Relaxed structures: Sc3In3Al2N8

A uniaxial stress strained Sc3In3Al2N8 along [010]. Positive strain is tensile. Indices refer to the conventional cell of the ordered crystal (P2/m). The atoms and the rest of the lattice relaxed, so that the only stress is the imposed one.

Sc3In3Al2N8 (P2/m), -1% uniaxial strain along [010], relaxed in r2SCAN:
{"group": "P2/m", "cell": {"a": 5.455, "b": 6.259, "c": 5.506, "beta": 109.78}, "sites": [["Al", "1a", 0, 0, 0], ["Al", "1b", 0, 0.5, 0], ["In", "1g", 0.5, 0, 0.5], ["In", "2k", 0, 0.2513, 0.5], ["N", "2m", 0.2428, 0, 0.7686], ["N", "2n", 0.2549, 0.5, 0.762], ["N", "4o", 0.234, 0.2538, 0.228], ["Sc", "1h", 0.5, 0.5, 0.5], ["Sc", "2j", 0.5, 0.25, 0]]}

Sc3In3Al2N8 (P2/m), -1% uniaxial strain along [010], relaxed in PBEsol:
{"group": "P2/m", "cell": {"a": 5.436, "b": 6.244, "c": 5.49, "beta": 109.78}, "sites": [["Al", "1a", 0, 0, 0], ["Al", "1b", 0, 0.5, 0], ["In", "1g", 0.5, 0, 0.5], ["In", "2k", 0, 0.2516, 0.5], ["N", "2m", 0.2433, 0, 0.7699], ["N", "2n", 0.2568, 0.5, 0.7628], ["N", "4o", 0.2346, 0.2544, 0.2277], ["Sc", "1h", 0.5, 0.5, 0.5], ["Sc", "2j", 0.5, 0.2501, 0]]}

Sc3In3Al2N8 (P2/m), -2% uniaxial strain along [010], relaxed in r2SCAN:
{"group": "P2/m", "cell": {"a": 5.475, "b": 6.196, "c": 5.523, "beta": 110.04}, "sites": [["Al", "1a", 0, 0, 0], ["Al", "1b", 0, 0.5, 0], ["In", "1g", 0.5, 0, 0.5], ["In", "2k", 0, 0.2513, 0.5], ["N", "2m", 0.2437, 0, 0.7677], ["N", "2n", 0.2563, 0.5, 0.7604], ["N", "4o", 0.2328, 0.2536, 0.2267], ["Sc", "1h", 0.5, 0.5, 0.5], ["Sc", "2j", 0.5, 0.25, 0]]}

Sc3In3Al2N8 (P2/m), -2% uniaxial strain along [010], relaxed in PBEsol:
{"group": "P2/m", "cell": {"a": 5.455, "b": 6.181, "c": 5.508, "beta": 110.02}, "sites": [["Al", "1a", 0, 0, 0], ["Al", "1b", 0, 0.5, 0], ["In", "1g", 0.5, 0, 0.5], ["In", "2k", 0, 0.2515, 0.5], ["N", "2m", 0.244, 0, 0.7691], ["N", "2n", 0.2581, 0.5, 0.7613], ["N", "4o", 0.2335, 0.2542, 0.2265], ["Sc", "1h", 0.5, 0.5, 0.5], ["Sc", "2j", 0.5, 0.25, 0]]}

Sc3In3Al2N8 (P2/m), -3% uniaxial strain along [010], relaxed in r2SCAN:
{"group": "P2/m", "cell": {"a": 5.495, "b": 6.133, "c": 5.542, "beta": 110.29}, "sites": [["Al", "1a", 0, 0, 0], ["Al", "1b", 0, 0.5, 0], ["In", "1g", 0.5, 0, 0.5], ["In", "2k", 0, 0.2512, 0.5], ["N", "2m", 0.2446, 0, 0.7668], ["N", "2n", 0.2578, 0.5, 0.7587], ["N", "4o", 0.2316, 0.2534, 0.2255], ["Sc", "1h", 0.5, 0.5, 0.5], ["Sc", "2j", 0.5, 0.25, 0]]}

Sc3In3Al2N8 (P2/m), -3% uniaxial strain along [010], relaxed in PBEsol:
{"group": "P2/m", "cell": {"a": 5.473, "b": 6.118, "c": 5.524, "beta": 110.2}, "sites": [["Al", "1a", 0, 0, 0], ["Al", "1b", 0, 0.5, 0], ["In", "1g", 0.5, 0, 0.5], ["In", "2k", 0, 0.2514, 0.5], ["N", "2m", 0.2445, 0, 0.7685], ["N", "2n", 0.2593, 0.5, 0.7599], ["N", "4o", 0.2326, 0.2539, 0.2256], ["Sc", "1h", 0.5, 0.5, 0.5], ["Sc", "2j", 0.5, 0.25, 0]]}

Sc3In3Al2N8 (P2/m), -3% uniaxial strain along [010], other dimensions held, relaxed in r2SCAN:
{"group": "P2/m", "cell": {"a": 5.437, "b": 6.133, "c": 5.489, "beta": 109.51}, "sites": [["Al", "1a", 0, 0, 0], ["Al", "1b", 0, 0.5, 0], ["In", "1g", 0.5, 0, 0.5], ["In", "2k", 0, 0.2514, 0.5], ["N", "2m", 0.2437, 0, 0.768], ["N", "2n", 0.256, 0.5, 0.7612], ["N", "4o", 0.2325, 0.2536, 0.2268], ["Sc", "1h", 0.5, 0.5, 0.5], ["Sc", "2j", 0.5, 0.2499, 0]]}

Sc3In3Al2N8 (P2/m), -3% uniaxial strain along [010], other dimensions held, relaxed in PBEsol:
{"group": "P2/m", "cell": {"a": 5.418, "b": 6.118, "c": 5.474, "beta": 109.54}, "sites": [["Al", "1a", 0, 0, 0], ["Al", "1b", 0, 0.5, 0], ["In", "1g", 0.5, 0, 0.5], ["In", "2k", 0, 0.2516, 0.5], ["N", "2m", 0.2439, 0, 0.7694], ["N", "2n", 0.2577, 0.5, 0.7621], ["N", "4o", 0.2332, 0.2541, 0.2266], ["Sc", "1h", 0.5, 0.5, 0.5], ["Sc", "2j", 0.5, 0.2499, 0]]}
